Orthorhombic ZrTaAg8 from first principles

This crystal was derived from TaAu4 (I4/mmm) by replacing 50% of the Ta by Zr in an ordered pattern, then replacing Au by Ag.

Method
Our DFT code relaxed the cell in r2SCAN, with our DFT code's soft PAW datasets, plane waves to 500 eV, Gaussian smearing of 0.1 eV. That geometry also served for RPA@r2SCAN (VASP). A copy was also relaxed with PBEsol (VASP).

Computing times, on virtual CPUs of a shared AMD EPYC server
Method | k-points | One run
r2SCAN (our DFT code) | 8×7×7 | 1.9 min on 1 CPU
r2SCAN (VASP) | 8×7×7 | not given
PBEsol (VASP) | 8×7×7 | not given
r2SCAN-L (VASP) | 8×7×7 | not given
RPA@r2SCAN (VASP) | n/a | not given
One run is the wall time to compute the 10-atom cell from scratch, at fixed geometry with those k-points, plus any analysis of its bands, orbitals and charges, which differs between methods. The RPA's time for a cell covers about twenty starts of its program, on the primitive cell and several k-meshes, which count as one run.

The RPA's numerical error is about 5 meV per atom in a crystal with a clear gap and 15 in one without, or at times three times that, so it doesn't resolve smaller differences. The density of states is a broadened average over interpolated bands, and can be 20% or more from the value at the Fermi level itself.

Structure
The crystal is orthorhombic (Cmmm). Its primitive cell in extended XYZ format, in Å:
10
Lattice="-2.8893 2.8893 0 -2.9063 -2.9063 0 -1.4532 -1.4532 10.5693" pbc="T T T"
Zr 0 0 0
Ta -2.898 -0.009 0
Ag -2.906 -2.906 4.261
Ag -2.898 -0.009 4.251
Ag -4.351 -1.462 6.318
Ag -1.453 -1.453 6.308
Ag -2.906 -2.906 8.39
Ag -2.898 -0.009 8.385
Ag -4.351 -1.462 2.184
Ag -1.453 -1.453 2.18

Properties
Property | Method and value
Formation energy (eV/atom) | r2SCAN gives 0.111, PBEsol gives 0.076, RPA@r2SCAN gives 0.114
Volume per atom (Å³) | r2SCAN gives 17.75, PBEsol gives 17.12
Density of states at E_F (states/eV per atom) | r2SCAN gives 0.61, PBEsol gives 0.61

It has no band gap in r2SCAN. The hybrid HSE06 in our DFT code has no result, as it relaxes the crystal to another structure. The force field EAM has no result, as it relaxes the crystal to another structure.

Stability
At 0 K, the machine-learned potential MACE-MPA-0 finds no imaginary vibration in a supercell of 40 atoms. In r2SCAN it is unstable against its elements.